Relaxed structures from a DFT study of interstitial F in WO3 (P21/c)

They can include metastable forms and reference structures, such as a clean host or a free molecule. Learned potentials proposed many of the starting structures, and made any amorphous part.

A periodic cell (FO48W16, charge -1), relaxed in r2SCAN:
65
Lattice="0 -10.3897 0 10.5708 0 0.0118 5.0934 -5.1948 7.7434" pbc="T T T"
O 9.273 -6.804 0.032
O 3.949 -1.664 0.021
O 3.884 -6.74 0.069
O 9.174 -1.589 0.058
F 1.278 -5.818 0.409
W 1.252 -4.226 1.516
W 6.549 -9.262 1.648
O 2.444 -10.509 1.656
O 5.038 -10.248 1.652
O 10.34 -10.209 1.686
W 1.236 -9.117 1.661
O 7.679 -5.395 1.669
O 5.09 -5.032 1.662
W 6.539 -3.939 1.658
O 7.729 -10.611 1.782
O 10.145 -4.902 1.788
O 5.495 -7.621 2.057
O 2.647 -5.222 2.149
O 2.682 -2.769 2.122
O 10.749 -2.477 2.071
W 3.834 -11.812 2.174
W 9.296 -11.842 2.206
O 8.06 -8.003 2.172
O 2.77 -7.941 2.214
O 10.717 -7.578 2.208
W 4 -6.599 2.245
W 9.154 -6.567 2.21
O 8.067 -2.814 2.217
O 5.407 -2.426 2.178
O 6.431 -9.375 3.811
O 11.776 -9.444 3.834
O 6.495 -4.257 3.845
O 11.647 -4.162 3.81
O 3.802 -11.394 3.886
O 9.294 -11.443 3.926
O 9.108 -6.177 3.926
O 4.13 -6.312 3.981
O 4.893 -13.226 5.548
O 7.584 -12.792 5.524
O 12.849 -12.806 5.548
W 6.445 -8.987 5.533
W 11.753 -9.012 5.537
O 7.573 -7.577 5.484
O 12.876 -7.606 5.515
W 6.466 -3.815 5.543
W 11.706 -3.815 5.519
O 10.18 -8.03 5.559
O 10.159 -13.227 5.687
O 4.877 -8.052 5.663
O 13.24 -5.043 5.911
O 5.309 -10.596 5.953
O 7.943 -10.208 5.958
O 10.627 -5.435 6.039
W 9.122 -11.595 6.094
W 14.412 -11.629 6.055
O 10.62 -10.587 6.107
O 13.207 -10.229 6.054
W 9.122 -6.438 6.061
W 14.43 -6.409 6.089
O 5.352 -5.393 6.137
O 7.943 -5.018 6.073
O 11.77 -14.088 7.673
O 6.39 -13.914 7.696
O 6.493 -8.67 7.651
O 11.703 -8.717 7.694

A periodic cell (FO48W16, charge +1), relaxed in r2SCAN:
65
Lattice="0 -10.3897 0 10.5708 0 0.0118 5.0934 -5.1948 7.7434" pbc="T T T"
O 3.917 -6.759 0.028
O 9.232 -1.562 0.028
O 3.919 -1.51 0.006
O 6.736 -3.614 0.054
F 10.755 -7.31 1.396
O 10.296 -10.156 1.612
W 6.546 -9.175 1.634
O 10.256 -4.907 1.641
W 1.243 -3.986 1.635
O 2.33 -10.601 1.735
O 7.686 -10.592 1.71
O 4.987 -10.114 1.663
W 1.179 -9.124 1.686
O 2.396 -5.391 1.706
O 4.976 -4.902 1.706
O 7.595 -5.398 1.889
W 6.374 -3.823 1.901
O 5.498 -2.253 2.049
W 3.792 -11.659 2.137
O 2.84 -8.053 2.136
O 8.146 -8.014 2.104
O 5.512 -7.513 2.092
W 9.024 -6.436 2.099
O 2.835 -2.79 2.149
O 10.799 -2.324 2.119
W 9.221 -11.793 2.188
W 3.915 -6.624 2.163
O 8.115 -2.824 2.226
O 11.107 -8.275 3.318
O 6.47 -9.341 3.794
O 9.302 -6.272 3.828
O 11.734 -4.178 3.792
O 6.384 -4.076 3.835
O 3.922 -11.38 3.868
O 9.218 -11.349 3.895
O 11.748 -9.399 3.941
O 3.88 -6.208 3.877
O 7.563 -12.738 5.537
O 12.839 -12.729 5.464
W 6.432 -8.943 5.509
O 7.569 -7.539 5.516
W 11.719 -3.752 5.5
O 10.157 -13.194 5.581
O 4.87 -7.995 5.576
O 12.809 -7.498 5.629
O 4.89 -13.237 5.704
O 10.169 -8.088 5.723
W 6.615 -3.855 5.654
O 8.018 -4.991 5.816
O 13.264 -10.145 5.856
W 11.898 -9.006 5.923
W 3.94 -11.717 5.981
O 5.345 -10.584 6.025
O 7.957 -10.161 5.977
W 9.25 -6.529 6.012
O 5.386 -5.403 6.045
O 10.66 -5.411 6.011
O 13.266 -4.935 5.981
W 9.139 -11.539 6.06
O 10.662 -10.603 6.139
W 14.42 -6.341 6.06
O 6.522 -14.026 7.655
O 11.714 -13.984 7.662
O 14.099 -11.818 7.695
O 6.443 -8.773 7.669

A periodic cell (FO48W16, charge +3), relaxed in r2SCAN:
65
Lattice="0 -10.3897 0 10.5708 0 0.0118 5.0934 -5.1948 7.7434" pbc="T T T"
O 9.166 -1.507 0.048
O 6.632 -3.313 0.173
W 1.264 -9.199 1.416
O 2.368 -10.574 1.454
O 10.293 -10.068 1.591
W 6.44 -9.071 1.608
O 7.659 -5.306 1.621
O 10.287 -4.945 1.627
W 1.154 -3.847 1.603
O 4.966 -10.14 1.655
O 2.407 -5.316 1.707
O 4.992 -4.914 1.675
O 7.671 -10.506 1.75
O 8.054 -7.925 2.031
O 5.397 -7.498 2.006
F 10.795 -7.453 1.978
W 6.415 -3.918 2.003
O 10.727 -2.287 2.034
O 2.712 -8.026 2.137
W 3.777 -6.517 2.145
W 9.047 -6.434 2.067
O 2.777 -2.726 2.08
W 3.893 -11.713 2.163
W 9.103 -11.686 2.189
O 8.068 -2.748 2.336
O 5.448 -2.316 2.343
O 11.685 -8.9 3.521
O 6.439 -9.242 3.746
O 11.748 -4.08 3.748
O 3.713 -11.25 3.848
O 9.158 -6.215 3.793
O 6.496 -4.36 3.806
O 9.29 -11.238 3.888
O 3.845 -6.193 3.86
O 11.832 -9.95 4.238
O 4.961 -13.195 5.42
O 7.622 -12.786 5.377
O 10.174 -13.13 5.537
O 12.872 -12.729 5.545
W 6.399 -8.922 5.471
O 7.615 -7.559 5.548
W 11.695 -3.737 5.469
O 10.259 -8.085 5.589
O 4.887 -7.919 5.559
O 12.868 -7.594 5.616
W 6.654 -3.878 5.594
O 5.321 -10.552 5.901
O 7.907 -10.184 5.929
O 10.622 -5.382 5.901
O 13.207 -4.965 5.942
W 3.975 -11.767 5.972
W 9.099 -11.527 6.03
W 9.279 -6.588 6.008
O 7.984 -5.022 5.968
W 14.4 -6.314 6.079
O 5.336 -5.323 6.093
O 13.254 -10.182 6.246
W 11.909 -8.985 6.196
O 10.626 -10.549 6.263
O 6.42 -13.777 7.503
O 11.642 -14.005 7.625
O 6.387 -8.771 7.623
O 8.918 -11.967 7.732
O 14.471 -12.039 7.718
O 9.205 -6.804 7.745

A periodic cell (FO48W16, atomic moments summing to 0.9 μB), relaxed in r2SCAN:
65
Lattice="0 -10.3897 0 10.5708 0 0.0118 5.0934 -5.1948 7.7434" pbc="T T T"
O 9.252 -6.8 0.05
O 3.94 -1.649 0.028
O 9.237 -1.642 0.043
O 3.948 -6.778 0.081
F 1.448 -5.794 0.472
W 1.161 -4.06 1.541
W 6.562 -9.281 1.646
O 7.722 -10.653 1.7
O 2.425 -10.541 1.695
O 5.035 -10.234 1.656
O 10.316 -10.203 1.681
W 1.201 -9.115 1.669
O 7.651 -5.412 1.711
O 5.029 -5.02 1.663
O 10.153 -4.891 1.74
W 6.493 -3.936 1.668
O 2.504 -5.313 2.076
O 2.726 -2.824 2.138
O 10.772 -2.424 2.136
W 3.822 -11.79 2.174
W 9.252 -11.83 2.207
O 2.805 -7.975 2.19
O 8.084 -8.042 2.191
O 5.544 -7.631 2.162
O 10.73 -7.563 2.18
W 4.043 -6.658 2.221
W 9.123 -6.571 2.204
O 8.084 -2.833 2.204
O 5.426 -2.407 2.152
O 6.486 -9.456 3.803
O 11.768 -9.425 3.826
O 6.475 -4.231 3.836
O 11.699 -4.177 3.809
O 3.833 -11.403 3.889
O 9.226 -11.414 3.916
O 4.026 -6.222 3.929
O 9.128 -6.175 3.915
O 7.591 -12.793 5.543
O 12.868 -12.807 5.547
W 6.459 -9.005 5.504
W 11.745 -9.003 5.531
O 4.899 -8.026 5.546
O 7.589 -7.601 5.481
O 12.88 -7.607 5.523
W 6.459 -3.807 5.54
W 11.734 -3.82 5.525
O 4.899 -13.212 5.572
O 10.179 -13.216 5.643
O 10.184 -8.022 5.568
O 5.323 -10.583 6.016
O 7.948 -10.212 6.008
O 13.213 -10.228 6.044
O 10.624 -5.418 6.05
O 13.232 -5.048 5.973
W 9.136 -11.608 6.097
W 14.412 -11.616 6.076
O 10.624 -10.591 6.083
W 9.124 -6.424 6.067
W 14.439 -6.425 6.078
O 5.35 -5.395 6.103
O 7.935 -5.026 6.056
O 6.393 -8.629 7.646
O 11.743 -14.034 7.691
O 6.395 -13.936 7.702
O 11.695 -8.751 7.699

A periodic cell (FO48W16, charge +2, atomic moments summing to 0.9 μB), relaxed in r2SCAN:
65
Lattice="0 -10.3897 0 10.5708 0 0.0118 5.0934 -5.1948 7.7434" pbc="T T T"
O 4.011 -1.574 0.019
O 9.167 -1.518 0.02
O 6.679 -3.41 0.128
O 10.301 -10.109 1.538
W 1.252 -9.196 1.478
O 2.364 -10.587 1.56
O 4.981 -10.123 1.638
W 6.473 -9.084 1.62
O 10.284 -4.92 1.589
W 1.179 -3.874 1.616
O 2.408 -5.325 1.74
O 7.655 -5.339 1.703
O 4.985 -4.91 1.657
O 7.684 -10.52 1.759
F 10.827 -7.38 1.815
O 5.441 -7.49 1.992
W 6.392 -3.89 1.959
O 10.765 -2.283 2.031
O 2.755 -8.04 2.135
O 8.094 -7.951 2.099
W 3.793 -6.566 2.142
W 9.053 -6.438 2.083
W 3.879 -11.695 2.166
W 9.135 -11.71 2.183
O 2.806 -2.735 2.159
O 5.488 -2.285 2.24
O 8.093 -2.771 2.283
O 11.389 -8.771 3.473
O 6.422 -9.268 3.761
O 9.247 -6.219 3.809
O 6.451 -4.283 3.799
O 11.697 -4.101 3.764
O 3.811 -11.261 3.865
O 9.288 -11.287 3.884
O 3.887 -6.22 3.859
O 11.705 -9.849 4.167
O 7.596 -12.765 5.394
O 4.926 -13.212 5.481
O 12.86 -12.723 5.5
W 6.431 -8.93 5.485
O 7.595 -7.537 5.511
W 11.712 -3.738 5.484
O 10.169 -13.142 5.592
O 4.882 -7.958 5.598
O 12.842 -7.57 5.579
W 6.651 -3.864 5.591
O 10.206 -8.086 5.669
O 7.926 -10.168 5.906
O 7.992 -5.001 5.918
O 13.218 -4.962 5.91
W 3.977 -11.756 5.981
O 5.336 -10.567 5.972
W 9.273 -6.568 6.023
O 10.633 -5.389 5.973
W 9.13 -11.527 6.066
O 13.259 -10.173 6.144
W 11.921 -9.004 6.095
W 14.415 -6.331 6.051
O 5.347 -5.344 6.071
O 10.613 -10.561 6.333
O 6.451 -13.822 7.536
O 11.711 -13.993 7.639
O 6.462 -8.759 7.642
O 8.859 -11.979 7.746
O 14.359 -12.008 7.722

A periodic cell (FO48W16, charge +3), relaxed in r2SCAN:
65
Lattice="0 -10.3897 0 10.5708 0 0.0118 5.0934 -5.1948 7.7434" pbc="T T T"
O 1.143 -8.569 0.135
O 9.283 -6.81 0.116
O 4.235 -6.598 0.067
O 4.003 -1.624 0.088
O 9.314 -1.591 0.1
O 1.877 -7.398 0.415
O 2.613 -7.859 1.604
O 2.295 -10.673 1.686
O 7.628 -10.68 1.724
O 4.935 -10.179 1.727
W 6.504 -9.253 1.697
O 2.426 -5.359 1.728
O 7.551 -5.434 1.69
W 1.206 -4.019 1.697
W 6.494 -3.846 1.741
O 10.192 -10.148 1.759
O 10.268 -5.037 1.777
O 4.962 -4.889 1.936
W 11.742 -9.349 2.011
O 8.106 -2.93 2.11
W 3.889 -11.793 2.233
W 9.183 -11.84 2.202
O 8.036 -8.031 2.181
O 5.373 -7.62 2.209
W 4.01 -6.45 2.195
W 8.967 -6.485 2.209
O 2.797 -2.82 2.184
O 10.753 -2.364 2.208
O 5.516 -2.331 2.258
F 10.676 -7.582 2.382
O 6.498 -9.413 3.846
O 11.98 -9.271 3.81
O 6.575 -4.19 3.832
O 9.076 -11.467 3.903
O 3.79 -11.356 3.921
O 3.743 -6.354 3.924
O 8.991 -6.143 3.922
O 11.797 -4.201 3.851
O 4.894 -13.185 5.529
W 6.412 -3.772 5.526
O 10.196 -13.233 5.636
O 12.868 -12.804 5.627
W 6.549 -9.106 5.574
O 4.921 -8.009 5.636
O 10.177 -8.001 5.552
O 7.578 -7.606 5.624
W 11.835 -3.903 5.577
O 7.591 -12.801 5.678
W 11.681 -8.941 5.704
O 12.842 -7.596 5.743
O 10.67 -10.592 5.836
O 5.318 -10.606 6.04
O 7.959 -10.249 6.022
O 10.581 -5.412 6.022
O 13.24 -5.063 6.028
W 9.231 -11.706 6.064
W 14.363 -11.583 6.146
O 13.204 -10.198 6.146
W 14.518 -6.501 6.113
W 9.041 -6.357 6.133
O 5.35 -5.35 6.075
O 7.884 -4.98 6.199
O 11.664 -14.047 7.737
O 6.355 -8.836 7.732
O 11.519 -8.806 7.73

A periodic cell (FO48W16, charge +2, atomic moments summing to 0.8 μB), relaxed in r2SCAN:
65
Lattice="0 -10.3897 0 10.5708 0 0.0118 5.0934 -5.1948 7.7434" pbc="T T T"
O 1.286 -8.812 0.014
O 6.543 -3.564 0.029
O 6.669 -8.755 0.057
O 1.342 -3.641 0.082
O 4.009 -1.638 0.149
O 4.017 -6.745 0.15
O 9.321 -1.558 0.158
O 7.715 -5.441 1.586
O 5.032 -10.176 1.728
W 1.3 -9.206 1.732
W 9.254 -6.726 1.713
W 6.605 -4.026 1.729
O 2.447 -10.595 1.752
W 6.445 -9.063 1.777
O 10.274 -5.004 1.762
W 11.701 -3.902 1.817
O 7.696 -10.574 1.885
O 10.339 -10.175 1.854
O 2.418 -5.353 1.906
O 5.061 -4.972 1.851
W 3.982 -1.45 2.142
O 8.151 -8.055 2.172
O 2.818 -7.994 2.231
O 5.5 -7.55 2.231
O 10.793 -7.533 2.195
O 8.118 -2.835 2.219
W 9.107 -11.693 2.292
W 3.83 -6.492 2.295
O 2.835 -2.796 2.281
O 5.512 -2.365 2.277
O 10.776 -2.372 2.255
O 8.772 -6.178 3.756
O 3.901 -11.268 3.943
O 11.822 -9.331 3.93
O 6.622 -4.206 3.906
O 9.184 -11.451 4.032
O 6.539 -9.351 3.951
O 3.913 -6.241 4.032
O 11.805 -4.194 3.988
O 9.883 -5.818 4.363
O 4.905 -13.207 5.514
O 12.869 -12.725 5.578
W 11.715 -8.928 5.635
O 10.159 -7.972 5.641
W 6.449 -3.754 5.6
O 7.596 -12.748 5.698
W 6.61 -9.157 5.69
O 12.884 -7.561 5.71
W 11.96 -3.865 5.706
O 10.217 -13.311 5.787
W 3.849 -11.499 5.783
O 4.945 -8.075 5.76
O 7.557 -7.533 5.777
O 5.405 -10.641 6.11
O 10.686 -10.608 6.096
O 8.026 -10.19 6.079
O 13.288 -10.162 6.129
O 5.428 -5.413 6.093
O 13.32 -4.997 6.104
W 9.302 -11.778 6.155
W 8.999 -6.452 6.163
W 14.59 -6.549 6.166
O 8.051 -4.952 6.157
F 10.779 -5.445 6.502
O 14.385 -12.148 7.678

A periodic cell (FO48W16, charge +2, atomic moments summing to 0.8 μB), relaxed in r2SCAN:
65
Lattice="0 -10.3897 0 10.5708 0 0.0118 5.0934 -5.1948 7.7434" pbc="T T T"
O 1.238 -8.874 0.007
O 6.402 -3.849 0.048
O 9.327 -6.775 0.114
O 4.034 -1.59 0.102
O 9.39 -1.61 0.105
W 4.012 -6.722 1.646
O 2.417 -5.481 1.603
O 7.708 -10.64 1.654
W 6.573 -9.246 1.685
W 1.302 -4.073 1.702
O 2.382 -10.596 1.831
O 5.032 -10.198 1.826
O 10.301 -10.197 1.849
W 11.703 -9.05 1.775
O 7.66 -5.41 1.848
W 6.369 -3.908 1.793
O 4.93 -5.012 1.876
O 10.315 -5.001 1.859
O 2.874 -8.063 2.006
W 9.255 -1.494 2.045
O 8.106 -8.05 2.15
O 5.528 -7.559 2.142
O 2.809 -2.857 2.147
O 8.095 -2.86 2.102
W 3.774 -11.698 2.239
O 10.778 -7.553 2.207
W 9.062 -6.508 2.25
O 5.478 -2.377 2.206
O 10.769 -2.409 2.27
O 3.85 -6.172 3.782
O 8.992 -11.389 3.868
O 6.539 -9.338 3.884
O 11.918 -9.268 3.938
O 6.532 -4.219 3.917
O 11.91 -4.222 3.886
O 3.83 -11.464 3.979
O 9.115 -6.288 3.995
O 13.348 -6.73 4.331
O 10.137 -13.247 5.454
O 4.768 -8.023 5.522
W 6.356 -8.94 5.583
W 11.68 -3.765 5.575
O 4.909 -13.292 5.681
O 7.499 -12.753 5.653
O 12.844 -12.769 5.701
W 8.919 -11.606 5.684
W 11.781 -9.343 5.689
O 10.207 -8.103 5.69
O 7.517 -7.559 5.712
W 6.563 -4.036 5.663
O 10.667 -10.749 5.859
O 5.384 -10.622 6.019
O 5.377 -5.485 6.042
O 10.662 -5.441 6.031
W 14.555 -11.791 6.115
O 13.302 -10.207 6.096
O 7.989 -10.148 6.071
W 9.281 -6.604 6.104
W 14.376 -6.387 6.106
O 8.008 -5.005 6.072
O 13.281 -4.989 6.162
F 12.697 -7.65 6.282
O 9.195 -12.055 7.618
O 11.599 -14.038 7.713
O 6.291 -8.826 7.738

A periodic cell (FO48W16, charge +1), relaxed in r2SCAN:
65
Lattice="0 -10.3897 0 10.5708 0 0.0118 5.0934 -5.1948 7.7434" pbc="T T T"
O 6.383 -9.004 0.045
O 9.299 -1.65 0.01
F 2.888 -2.702 1.258
O 2.401 -10.628 1.616
O 10.279 -10.174 1.636
W 1.25 -9.217 1.596
O 2.36 -5.422 1.616
O 7.699 -5.425 1.621
O 5.005 -5.002 1.621
W 6.533 -4.033 1.603
O 7.613 -10.607 1.732
O 8.185 -8.008 1.793
O 10.312 -4.888 1.996
W 11.839 -3.776 1.953
W 9.022 -11.672 2.12
W 4.086 -11.576 2.091
O 5.038 -10.078 2.064
W 6.638 -8.892 2.144
O 2.81 -8.041 2.114
O 10.786 -7.558 2.107
O 5.507 -7.497 2.118
W 3.746 -6.492 2.115
W 9.344 -6.464 2.107
O 8.089 -2.832 2.118
O 5.424 -2.406 2.094
O 10.832 -2.314 2.124
O 2.489 -3.479 3.376
O 3.682 -11.588 3.802
O 11.747 -9.39 3.766
O 8.995 -6.391 3.828
O 3.827 -6.182 3.845
O 6.47 -4.201 3.75
O 9.159 -11.401 3.852
O 6.819 -9.095 3.89
O 11.962 -4.254 3.904
O 4.86 -13.239 5.53
O 7.559 -12.771 5.491
W 11.709 -8.979 5.48
O 4.942 -8.037 5.528
O 12.86 -7.586 5.513
W 6.422 -3.786 5.462
O 10.205 -13.26 5.563
O 5.364 -10.612 5.638
O 10.152 -8.034 5.564
O 10.692 -5.43 5.623
O 12.837 -12.8 5.85
O 13.242 -10.192 5.931
O 7.587 -7.572 5.921
O 7.986 -4.967 5.914
W 9.224 -11.743 6.004
W 14.412 -11.574 5.968
O 10.636 -10.62 5.986
O 7.953 -10.236 6.028
W 6.538 -9.057 5.958
W 14.504 -6.522 6.021
W 9.149 -6.351 5.98
O 5.372 -5.427 5.974
W 11.799 -14.276 6.064
O 13.272 -5.043 6.095
O 6.406 -14.006 7.63
O 11.695 -8.806 7.64
O 9.084 -12.036 7.732
O 14.596 -11.729 7.716
O 6.177 -9.009 7.732
O 9.403 -6.408 7.713

A periodic cell (FO48W16, charge +1), relaxed in r2SCAN:
65
Lattice="0 -10.3897 0 10.5708 0 0.0118 5.0934 -5.1948 7.7434" pbc="T T T"
O 4.098 -6.776 0.055
O 9.222 -6.781 0.053
O 3.929 -1.574 0.055
O 9.377 -1.566 0.118
O 7.701 -10.495 1.639
O 2.414 -10.436 1.626
F 10.13 -9.813 1.607
O 2.452 -5.394 1.603
W 1.284 -4.034 1.642
O 5.009 -10.116 1.699
W 6.488 -9.087 1.665
W 1.451 -8.899 1.682
O 7.701 -5.288 1.668
O 10.32 -4.999 1.655
O 5.036 -4.863 1.715
W 6.657 -3.804 1.662
O 2.851 -7.872 2.137
W 3.863 -11.725 2.196
W 9.173 -11.558 2.192
O 8.035 -7.93 2.205
O 10.741 -7.486 2.235
W 9.184 -6.53 2.224
W 4.086 -6.344 2.214
O 2.689 -2.74 2.198
O 8.008 -2.651 2.176
O 5.381 -2.324 2.182
O 11.083 -11.763 2.304
O 5.486 -7.499 2.257
O 10.528 -2.69 2.499
O 6.514 -9.414 3.835
O 11.777 -9.313 3.776
O 6.514 -4.138 3.812
O 3.805 -11.291 3.893
O 9.041 -11.208 3.89
O 9.115 -6.083 3.92
O 3.898 -6.048 3.925
O 11.862 -4.333 3.853
O 4.908 -13.117 5.526
O 10.236 -13.143 5.524
O 12.899 -12.802 5.532
W 6.544 -9.045 5.549
W 11.721 -8.914 5.498
O 10.199 -7.923 5.55
O 7.605 -7.577 5.542
W 11.826 -3.866 5.539
W 6.433 -3.717 5.516
O 7.621 -12.743 5.558
O 4.943 -7.943 5.595
O 12.917 -7.562 5.567
O 10.608 -10.502 6.008
W 9.216 -11.65 6.078
W 14.367 -11.545 6.093
O 5.292 -10.52 6.063
O 7.921 -10.211 6.085
O 13.166 -10.183 6.054
W 14.506 -6.441 6.12
W 9.08 -6.34 6.092
O 5.337 -5.3 6.064
O 10.586 -5.328 6.087
O 7.901 -4.965 6.075
O 13.219 -5.034 6.119
O 11.645 -13.876 7.711
O 6.403 -13.798 7.704
O 6.382 -8.694 7.722
O 11.693 -8.666 7.689

A periodic cell (FO48W16, charge -1), relaxed in r2SCAN:
65
Lattice="0 -10.3897 0 10.5708 0 0.0118 5.0934 -5.1948 7.7434" pbc="T T T"
O 3.962 -6.814 0.021
O 9.257 -1.614 0.046
O 9.487 -6.701 0.071
O 4.119 -1.532 0.061
W 6.408 -9.084 1.636
O 7.913 -7.873 1.633
O 2.45 -10.594 1.678
O 7.7 -10.512 1.679
O 10.352 -10.175 1.673
W 1.315 -9.195 1.653
O 2.407 -5.371 1.684
O 7.808 -5.397 1.747
O 5.082 -5.027 1.692
W 6.636 -4.062 1.693
W 11.672 -3.936 1.694
O 5.009 -10.225 1.894
O 10.309 -5.064 1.902
O 2.768 -2.831 1.994
O 10.948 -7.482 2.087
W 9.118 -11.667 2.192
O 2.829 -8.008 2.213
O 5.408 -7.573 2.168
W 3.825 -6.49 2.198
O 8.057 -2.751 2.217
O 5.47 -2.458 2.22
O 10.703 -2.368 2.169
W 3.951 -1.48 2.203
W 9.257 -6.836 2.341
F 9.223 -8.445 3.44
O 11.814 -9.405 3.847
O 6.626 -9.243 3.797
O 11.92 -4.092 3.836
O 3.759 -11.556 3.927
O 9.127 -11.291 3.905
O 3.832 -6.093 3.913
O 6.559 -4.269 3.85
O 9.055 -6.137 3.965
O 10.174 -13.168 5.455
O 7.592 -12.761 5.524
W 6.426 -8.956 5.518
O 4.899 -7.982 5.488
O 4.938 -13.251 5.609
W 11.846 -9.058 5.569
O 12.894 -7.579 5.557
W 6.562 -3.862 5.562
W 11.692 -3.762 5.552
O 10.258 -8.022 5.695
O 7.584 -7.566 5.725
O 12.862 -12.783 5.801
O 5.394 -10.604 5.845
O 10.678 -5.415 5.889
O 13.292 -10.222 6.029
W 14.509 -11.685 6.087
W 9.107 -11.554 6.067
O 10.654 -10.604 6.055
O 7.957 -10.168 6.087
W 9.209 -6.477 6.061
W 14.396 -6.361 6.086
O 5.371 -5.412 6.053
O 7.999 -4.996 6.078
O 13.241 -4.981 6.114
O 11.354 -14.105 7.634
O 6.473 -13.984 7.681
O 6.186 -8.869 7.681
O 11.789 -8.826 7.724

A periodic cell (FO48W16, charge -1), relaxed in r2SCAN:
65
Lattice="0 -10.3897 0 10.5708 0 0.0118 5.0934 -5.1948 7.7434" pbc="T T T"
O 9.317 -6.805 0.061
O 4.173 -6.708 0.099
O 4.021 -1.642 0.063
O 9.523 -0.995 0.148
O 2.402 -10.605 1.668
O 5.013 -10.147 1.681
W 1.287 -9.174 1.72
W 6.478 -9.069 1.702
O 7.72 -5.37 1.665
O 2.441 -5.343 1.732
O 10.333 -4.958 1.69
W 6.58 -3.966 1.696
W 1.205 -3.872 1.679
O 7.699 -10.523 1.782
O 5.04 -4.962 1.946
O 8.091 -2.751 1.933
O 2.816 -7.999 1.961
O 10.318 -10.091 2.132
W 3.959 -11.77 2.213
W 9.154 -11.657 2.204
O 8.106 -7.963 2.2
O 5.483 -7.56 2.231
O 10.811 -7.506 2.224
W 9.255 -6.57 2.223
W 3.861 -6.491 2.229
O 2.82 -2.788 2.211
O 5.509 -2.335 2.213
O 10.753 -2.342 2.152
O 6.576 -9.463 3.825
O 11.815 -4.218 3.832
O 6.683 -4.091 3.842
O 3.869 -11.315 3.91
O 12.003 -9.278 3.858
O 9.154 -6.097 3.916
O 8.995 -11.594 3.958
O 3.713 -6.361 3.96
O 5.104 -7.946 5.437
O 4.942 -13.165 5.507
W 6.643 -9.131 5.55
O 10.194 -7.981 5.489
O 7.682 -7.618 5.549
O 12.946 -12.826 5.577
W 11.616 -9.102 5.568
W 6.306 -3.972 5.569
W 11.953 -3.978 5.574
O 10.264 -13.247 5.654
O 10.616 -10.618 5.829
O 12.792 -7.557 5.78
O 5.319 -5.468 5.779
O 7.589 -12.868 5.884
O 5.344 -10.55 6.031
O 8.009 -10.25 6.041
O 13.282 -5.098 5.979
W 9.126 -11.897 6.085
W 14.399 -11.583 6.092
O 13.193 -10.25 6.082
W 9.118 -6.396 6.098
O 10.651 -5.407 6.066
O 7.934 -5.031 6.131
W 14.431 -6.839 6.238
F 14.384 -8.434 7.329
O 6.14 -14.155 7.726
O 11.738 -13.967 7.72
O 11.483 -8.888 7.706
O 6.477 -8.756 7.7

A periodic cell (FO48W16, charge +3), relaxed in r2SCAN:
65
Lattice="0 -10.3897 0 10.5708 0 0.0118 5.0934 -5.1948 7.7434" pbc="T T T"
O 1.387 -8.837 0.005
O 4.024 -6.733 0.041
O 9.256 -6.592 0.072
O 9.331 -1.515 0.115
O 3.925 -1.381 0.096
O 7.578 -10.567 1.718
F 10.151 -9.952 1.706
W 6.376 -9.06 1.693
W 1.329 -8.863 1.747
O 2.318 -5.499 1.66
O 4.93 -4.842 1.709
W 1.274 -4.016 1.663
W 6.539 -3.915 1.687
O 4.874 -10.052 1.771
O 7.605 -5.373 1.752
O 10.238 -4.822 1.811
O 2.014 -10.809 1.876
O 2.921 -2.908 2.04
W 8.992 -11.636 2.128
O 2.897 -8.053 2.105
O 8.094 -7.979 2.083
O 10.793 -7.441 2.051
O 5.572 -2.245 2.136
O 10.967 -2.062 2.149
W 3.963 -11.829 2.171
O 5.506 -7.425 2.16
W 9.116 -6.513 2.166
W 3.976 -6.407 2.158
O 8.153 -2.81 2.169
O 11.779 -11.584 2.884
O 9.144 -11.34 3.841
O 6.517 -9.285 3.793
O 11.698 -9.184 3.792
O 6.425 -4.077 3.788
O 11.869 -4.081 3.791
O 3.843 -11.455 3.883
O 3.85 -6.154 3.874
O 9.136 -6.234 3.89
W 6.554 -9.007 5.537
W 11.691 -8.886 5.544
W 11.835 -3.814 5.535
W 6.413 -3.708 5.516
O 10.201 -13.167 5.57
O 7.562 -12.715 5.577
O 4.902 -7.959 5.617
O 7.567 -7.519 5.618
O 12.851 -7.511 5.626
O 4.875 -13.159 5.665
O 12.856 -12.732 5.66
O 10.142 -7.957 5.681
W 9.213 -11.64 6.048
O 5.337 -10.536 5.951
O 10.641 -10.536 5.999
O 7.964 -10.174 5.962
O 13.217 -10.118 5.959
O 10.623 -5.352 5.968
O 5.355 -5.345 6.009
O 13.241 -4.987 6.018
O 7.946 -4.919 5.956
W 14.383 -11.493 6.071
W 14.5 -6.437 6.097
W 9.09 -6.297 6.085
O 11.593 -13.992 7.718
O 6.371 -8.822 7.7
O 11.702 -8.765 7.722
